Relaxed structures: AgCrSe2

Films of AgCrSe2 with (11-20) faces were cut to different thicknesses. Each has the bulk's composition, and bare surfaces. The in-plane lattice was held at the bulk's, and all atoms relaxed.

The (11-20) surface of AgCrSe2 (R3m), 3.8 Å film, spin-polarized, relaxed in PBE (GPAW):
8
Lattice="7.3525 0.0017 0 -1.9172 6.2114 0 0 0 14.8779" pbc="T T F"
Se 0.921 1.915 6.198
Se 4.539 4.312 6.443
Ag 2.086 4.028 7.348
Cr -0.89 3.137 7.381
Cr 0.069 0.031 7.497
Ag 3.045 0.923 7.53
Se 5.497 1.207 8.435
Se -0.038 5.021 8.68

The (11-20) surface of AgCrSe2 (R3m), 5.6 Å film, spin-polarized, relaxed in PBE (GPAW):
12
Lattice="7.3525 0.0017 0 -1.9172 6.2114 0 0 0 16.7557" pbc="T T F"
Se 0.822 1.573 6.339
Se 4.612 4.796 6.44
Cr -0.96 3.181 6.845
Ag 2.393 3.61 6.796
Cr 7.311 0.055 8.378
Ag 2.7 1.25 8.378
Se 5.311 1.587 8.378
Se 0.18 4.755 8.378
Cr -0.96 3.181 9.911
Ag 2.393 3.61 9.959
Se 4.612 4.796 10.316
Se 0.822 1.573 10.417

The (11-20) surface of AgCrSe2 (R3m), 7.5 Å film, spin-polarized, relaxed in PBE (GPAW):
16
Lattice="7.3525 0.0017 0 -1.9172 6.2114 0 0 0 18.6336" pbc="T T F"
Se 0.879 1.545 6.318
Se 4.592 4.698 6.471
Cr -0.935 3.114 6.881
Ag 2.282 3.725 6.961
Ag 2.919 1.139 8.013
Cr 7.334 0.044 8.273
Se 0.107 4.662 8.437
Se 5.404 1.65 8.508
Se 4.446 4.755 10.126
Se 1.065 1.556 10.197
Cr 6.375 3.149 10.36
Ag 1.96 4.244 10.621
Ag 3.24 0.619 11.673
Cr 0.023 0.008 11.753
Se 5.551 1.592 12.163
Se -0.079 4.651 12.316
